Relaxed structures: Ta3TeI7

In Ta3TeI7, one I atom in 28 (site 2 of 3) was replaced by Se or Br. All runs used one cell of 44 atoms, in which the atoms and the lattice relaxed.

Ta3TeI7 (P63mc), relaxed in r2SCAN+D3(BJ):
{"group": "P6_3mc", "cell": {"a": 7.624, "c": 14.054}, "sites": [["I", "2b", "1/3", "2/3", 0.1049], ["I", "6c", 0.0031, 0.5016, 0.3914], ["I", "6c", 0.1691, 0.3383, 0.6316], ["Ta", "6c", 0.1303, 0.2606, 0.0004], ["Te", "2a", 0, 0, 0.3516]]}

Ta3TeI7 (P63mc), relaxed in rVV10:
{"group": "P6_3mc", "cell": {"a": 7.707, "c": 14.03}, "sites": [["I", "2b", "1/3", "2/3", 0.1074], ["I", "6c", 0.0039, 0.502, 0.3892], ["I", "6c", 0.1701, 0.3402, 0.6339], ["Ta", "6c", 0.1303, 0.2605, 0.0005], ["Te", "2a", 0, 0, 0.3487]]}

Se substituting for I (site 2 of 3) in Ta3TeI7 (P63mc), 1 in 28, spin-polarized, relaxed in r2SCAN+D3(BJ):
44
Lattice="7.6149 0.0129 -0.0243 -3.7962 6.6011 0.0243 -0.0869 0.0502 27.9669" pbc="T T T"
Ta 0.08 1.673 0.05
Ta 2.409 5.709 0.05
Ta -2.229 5.696 0.055
I -1.839 3.245 1.577
I 2.008 3.25 1.571
I 0.089 6.584 1.577
Te -3.7 6.545 2.166
I -0.148 2.337 5.1
I 1.721 5.574 5.1
I 3.701 2.273 5.425
Se -2.068 5.603 5.428
Ta 1.392 0.947 6.895
Ta 6.019 0.934 6.914
Ta 3.695 4.935 6.895
I 3.737 0.059 8.468
I 5.636 3.349 8.468
I 1.796 3.372 8.457
Te 7.581 0.033 8.985
I 1.883 1.15 12.106
I 5.633 1.157 12.086
I 3.764 4.408 12.106
I -0.044 4.435 12.492
Ta -0.046 1.749 13.955
Ta -2.357 5.77 13.97
Ta 2.28 5.78 13.955
I 3.762 0.053 15.471
I 1.883 3.322 15.482
I 5.654 3.329 15.471
Te -3.84 6.627 16.068
I -0.049 2.263 19.138
I 1.834 5.525 19.138
I -1.913 5.514 19.156
I 3.76 2.239 19.504
Ta 1.445 0.889 20.977
Ta 6.082 0.898 20.962
Ta 3.771 4.918 20.977
I -1.921 3.333 22.525
I 1.849 3.342 22.509
I -0.028 6.611 22.525
Te -3.834 6.623 23.096
I 1.916 1.129 26.157
I 5.665 1.138 26.154
I 3.798 4.391 26.157
I -0.005 4.412 26.547

Se substituting for I (site 2 of 3) in Ta3TeI7 (P63mc), 1 in 28, spin-polarized, relaxed in rVV10:
44
Lattice="7.6984 0.0128 -0.0274 -3.8381 6.6734 0.0274 -0.0995 0.0574 27.9237" pbc="T T T"
Ta 0.092 1.685 0.051
Ta -2.243 5.753 0.056
Ta 2.447 5.764 0.051
I -1.854 3.271 1.603
I 2.045 3.277 1.599
I 0.1 6.657 1.603
Te -3.727 6.609 2.212
I -0.173 2.391 5.064
I 1.703 5.64 5.064
I 3.722 2.309 5.384
Se -2.102 5.671 5.385
Ta 1.382 0.965 6.883
Ta 6.064 0.956 6.902
Ta 3.716 5.007 6.883
I 3.76 0.061 8.485
I 1.795 3.421 8.473
I 5.687 3.4 8.485
Te 7.649 0.041 9.011
I 5.681 1.178 12.033
I 1.91 1.172 12.054
I 3.801 4.446 12.054
I -0.049 4.486 12.438
Ta -0.051 1.77 13.932
Ta -2.388 5.836 13.949
Ta 2.302 5.845 13.932
I 3.8 0.061 15.477
I 1.905 3.357 15.49
I 5.708 3.365 15.477
Te -3.886 6.701 16.087
I -0.055 2.303 19.076
I -1.928 5.57 19.097
I 1.838 5.582 19.076
I 3.796 2.266 19.437
Ta 1.456 0.901 20.943
Ta 6.145 0.91 20.925
Ta 3.808 4.975 20.943
I -1.941 3.374 22.523
I 1.86 3.384 22.505
I -0.032 6.68 22.523
Te -3.88 6.697 23.104
I 1.945 1.149 26.083
I 5.716 1.157 26.081
I 3.838 4.427 26.083
I -0.006 4.461 26.471

Br substituting for I (site 2 of 3) in Ta3TeI7 (P63mc), 1 in 28, relaxed in r2SCAN+D3(BJ):
44
Lattice="7.6137 -0.0028 -0.023 -3.8093 6.5923 0.023 -0.0827 0.0477 28.0621" pbc="T T T"
Ta 0.057 1.684 0.018
Ta -2.261 5.699 0.028
Ta 2.374 5.698 0.018
I 1.982 3.249 1.546
I -1.862 3.25 1.555
I 0.059 6.577 1.555
Te -3.739 6.552 2.131
I -0.075 2.277 5.141
I 1.795 5.516 5.141
Br -2.024 5.562 5.351
I 3.741 2.233 5.489
Ta 1.41 0.893 6.981
Ta 6.052 0.899 6.963
Ta 3.736 4.921 6.981
I 3.734 0.018 8.505
I 1.817 3.344 8.499
I 5.656 3.346 8.505
Te 7.539 0.04 9.055
I 5.62 1.148 12.154
I 1.872 1.15 12.165
I 3.745 4.393 12.165
I -0.061 4.428 12.553
Ta -0.055 1.75 14.017
Ta -2.375 5.764 14.031
Ta 2.261 5.762 14.017
I 3.757 0.049 15.536
I 1.871 3.313 15.548
I 5.641 3.311 15.536
Te -0.048 0.028 16.107
I -0.053 2.261 19.202
I -1.928 5.506 19.215
I 1.82 5.505 19.202
I 3.755 2.225 19.568
Ta 1.441 0.886 21.041
Ta 6.077 0.884 21.027
Ta 3.757 4.898 21.041
I -1.929 3.332 22.589
I 1.84 3.33 22.578
I -0.046 6.595 22.589
Te -3.851 6.616 23.16
I 1.901 1.134 26.225
I 5.65 1.131 26.215
I 3.773 4.377 26.225
I -0.031 4.411 26.614

Br substituting for I (site 2 of 3) in Ta3TeI7 (P63mc), 1 in 28, relaxed in rVV10:
44
Lattice="7.6968 -0.0026 -0.0239 -3.8506 6.6643 0.0239 -0.0871 0.0503 28.0174" pbc="T T T"
Ta 0.06 1.7 0.021
Ta -2.284 5.76 0.031
Ta 2.404 5.76 0.021
I -1.885 3.282 1.588
I 2.011 3.28 1.578
I 0.062 6.653 1.588
Te -3.775 6.621 2.175
I -0.08 2.32 5.101
I 1.797 5.571 5.101
Br -2.037 5.617 5.307
I 3.779 2.259 5.443
Ta 6.117 0.91 6.947
Ta 1.425 0.906 6.965
Ta 3.774 4.975 6.965
I 3.773 0.014 8.52
I -1.976 3.39 8.544
I 1.83 3.385 8.513
Te 7.621 0.041 9.076
I 1.899 1.172 12.111
I 5.666 1.17 12.099
I 3.781 4.432 12.111
I -0.066 4.479 12.496
Ta -0.06 1.772 13.992
Ta -2.406 5.83 14.006
Ta 2.282 5.828 13.992
I 3.793 0.058 15.54
I 5.693 3.348 15.54
I 1.891 3.349 15.553
Te 7.644 0.028 16.097
I -0.054 2.299 19.14
I 1.828 5.56 19.14
I -1.939 5.561 19.154
I 3.795 2.25 19.503
Ta 1.456 0.896 21.008
Ta 6.143 0.894 20.993
Ta 3.798 4.953 21.008
I -1.946 3.371 22.586
I 1.855 3.37 22.574
I -0.046 6.661 22.586
Te -3.893 6.689 23.167
I 5.699 1.151 26.144
I 1.931 1.153 26.154
I 3.813 4.413 26.154
I -0.032 4.46 26.54
